Relaxed structures: CaSn2S5

One point defect at a time was put into CaSn2S5: S vacancy (4-fold site); Ca vacancy; Sn interstitial. The perfect cell has 32 atoms. Its lattice was held, and the atoms relaxed.

CaSn2S5 (Pmmn), relaxed in r2SCAN+D3(BJ):
{"group": "Pmmn", "origin": 2, "cell": {"a": 3.813, "b": 17.394, "c": 6.461}, "sites": [["Ca", "2a", 0.25, 0.25, 0.0357], ["S", "2b", 0.25, 0.75, 0.2999], ["S", "4e", 0.25, 0.0661, 0.6847], ["S", "4e", 0.25, 0.64, 0.8428], ["Sn", "4e", 0.25, 0.6248, 0.4867]]}

CaSn2S5 (Pmmn), relaxed in rVV10:
{"group": "Pmmn", "origin": 2, "cell": {"a": 3.87, "b": 17.424, "c": 6.486}, "sites": [["Ca", "2a", 0.25, 0.25, 0.0323], ["S", "2b", 0.25, 0.75, 0.3002], ["S", "4e", 0.25, 0.0641, 0.6898], ["S", "4e", 0.25, 0.6388, 0.8504], ["Sn", "4e", 0.25, 0.6226, 0.4895]]}

A neutral S vacancy (4-fold site) in CaSn2S5 (Pmmn), 32-atom cell, relaxed in r2SCAN+D3(BJ):
{"group": "Amm2", "cell": {"a": 17.394, "b": 7.626, "c": 12.922}, "sites": [["Ca", "2b", 0.5, 0, 0.2366], ["Ca", "2b", 0.5, 0, 0.7413], ["Ca", "4d", 0, 0.2409, 0.7543], ["S", "2a", 0, 0, 0.5829], ["S", "4c", 0.1067, 0, 0.8285], ["S", "4c", 0.1087, 0, 0.3124], ["S", "4c", 0.3101, 0, 0.4219], ["S", "4c", 0.3179, 0, 0.9123], ["S", "4e", 0.5, 0.2443, 0.4074], ["S", "8f", 0.1664, 0.2399, 0.0867], ["S", "8f", 0.3892, 0.2498, 0.1788], ["Sn", "4c", 0.0904, 0, 0.0084], ["Sn", "4c", 0.125, 0, 0.4919], ["Sn", "8f", 0.3743, 0.2485, 0.0007]]}

A neutral S vacancy (4-fold site) in CaSn2S5 (Pmmn), 32-atom cell, relaxed in rVV10:
{"group": "Amm2", "cell": {"a": 17.424, "b": 7.739, "c": 12.971}, "sites": [["Ca", "2b", 0.5, 0, 0.2375], ["Ca", "2b", 0.5, 0, 0.7425], ["Ca", "4d", 0, 0.2397, 0.7537], ["S", "2a", 0, 0, 0.582], ["S", "4c", 0.1079, 0, 0.8272], ["S", "4c", 0.1095, 0, 0.3079], ["S", "4c", 0.3081, 0, 0.4181], ["S", "4c", 0.316, 0, 0.9087], ["S", "4e", 0.5, 0.2442, 0.407], ["S", "8f", 0.1694, 0.2415, 0.0897], ["S", "8f", 0.3879, 0.2499, 0.1819], ["Sn", "4c", 0.0926, 0, 0.0101], ["Sn", "4c", 0.128, 0, 0.4902], ["Sn", "8f", 0.3718, 0.248, 0.0014]]}

A neutral Ca vacancy in CaSn2S5 (Pmmn), 32-atom cell, spin-polarized, relaxed in r2SCAN+D3(BJ):
{"group": "Amm2", "cell": {"a": 17.394, "b": 7.626, "c": 12.922}, "sites": [["Ca", "2b", 0.5, 0, 0.726], ["Ca", "4d", 0, 0.2495, 0.7859], ["S", "2a", 0, 0, 0.1181], ["S", "2a", 0, 0, 0.6171], ["S", "4c", 0.1091, 0, 0.3466], ["S", "4c", 0.1096, 0, 0.8468], ["S", "4c", 0.3079, 0, 0.4109], ["S", "4c", 0.318, 0, 0.8942], ["S", "4e", 0.5, 0.2242, 0.369], ["S", "8f", 0.1868, 0.249, 0.1081], ["S", "8f", 0.4154, 0.2267, 0.1462], ["Sn", "4c", 0.1254, 0, 0.0249], ["Sn", "4c", 0.1266, 0, 0.5245], ["Sn", "8f", 0.3831, 0.2486, 0.4708]]}

A neutral Ca vacancy in CaSn2S5 (Pmmn), 32-atom cell, spin-polarized, relaxed in rVV10:
{"group": "Amm2", "cell": {"a": 17.424, "b": 7.739, "c": 12.971}, "sites": [["Ca", "2b", 0.5, 0, 0.7242], ["Ca", "4d", 0, 0.2492, 0.7859], ["S", "2a", 0, 0, 0.1196], ["S", "2a", 0, 0, 0.6184], ["S", "4c", 0.11, 0, 0.3443], ["S", "4c", 0.1107, 0, 0.8448], ["S", "4c", 0.3049, 0, 0.4066], ["S", "4c", 0.315, 0, 0.8907], ["S", "4e", 0.5, 0.2237, 0.3677], ["S", "8f", 0.1897, 0.2488, 0.1117], ["S", "8f", 0.4119, 0.2267, 0.1489], ["Sn", "4c", 0.1279, 0, 0.0251], ["Sn", "4c", 0.1294, 0, 0.5245], ["Sn", "8f", 0.3808, 0.249, 0.4706]]}

A neutral Sn interstitial in CaSn2S5 (Pmmn), 32-atom cell, relaxed in r2SCAN+D3(BJ):
33
Lattice="-3.8128 0 -6.461 3.8128 0 -6.461 0 -17.3945 0" pbc="T T T"
S 0.116 -6.717 -11.97
S 0.116 -14.158 -10.9
S 0.116 -2.945 -10.553
Sn 0.116 -11.359 -10.308
Sn 0.116 -6.78 -9.643
Sn -1.787 -1.856 -9.486
Sn 2.018 -1.856 -9.486
Sn -1.799 -14.735 -9.448
Sn 2.03 -14.735 -9.448
S -1.946 -12.197 -8.607
S 2.177 -12.197 -8.607
S 0.116 -8.952 -8.631
S -1.791 -5.708 -8.52
S 2.022 -5.708 -8.52
S -1.757 -15.375 -7.199
S 1.988 -15.375 -7.199
S -1.804 -1.798 -7.164
S 2.035 -1.798 -7.164
Sn 0.116 -12.479 -6.746
Ca -1.751 -8.227 -6.716
Ca 1.982 -8.227 -6.716
Ca -3.697 -17.287 -6.314
Ca 0.116 -17.332 -6.304
S 0.116 -6.587 -5.559
S -1.523 -10.733 -5.476
S 1.754 -10.733 -5.476
S 0.116 -14.219 -4.479
S -1.795 -17.078 -4.16
S 2.026 -17.078 -4.16
S 0.116 -2.934 -4.1
Sn 0.116 -11.029 -3.569
Sn 0.116 -6.635 -3.245
S 0.116 -8.9 -2.215

A neutral Sn interstitial in CaSn2S5 (Pmmn), 32-atom cell, relaxed in rVV10:
33
Lattice="-3.8695 0 -6.4856 3.8695 0 -6.4856 0 -17.4242 0" pbc="T T T"
S 0.117 -6.601 -12.053
S 0.117 -14.253 -10.986
S 0.117 -3.095 -10.653
Sn 0.117 -11.358 -10.364
Sn 0.117 -6.687 -9.688
Sn -1.831 -14.809 -9.493
Sn 2.066 -14.809 -9.493
Sn -1.804 -2.001 -9.522
Sn 2.038 -2.001 -9.522
S 0.117 -8.908 -8.672
S -2.003 -12.23 -8.629
S 2.238 -12.23 -8.629
S -1.791 -5.604 -8.476
S 2.025 -5.604 -8.476
S -1.79 -15.449 -7.198
S 2.025 -15.449 -7.198
S -1.821 -1.901 -7.161
S 2.056 -1.901 -7.161
Sn 0.117 -12.479 -6.749
Ca -1.777 -8.151 -6.74
Ca 2.012 -8.151 -6.74
Ca -3.752 -17.402 -6.343
Ca 0.117 -17.416 -6.336
S 0.117 -6.481 -5.623
S -1.551 -10.647 -5.496
S 1.785 -10.647 -5.496
S 0.117 -14.391 -4.564
S -1.823 -17.227 -4.197
S 2.057 -17.227 -4.197
S 0.117 -3.12 -4.127
Sn 0.117 -10.901 -3.539
Sn 0.117 -6.396 -3.267
S 0.117 -8.754 -2.203
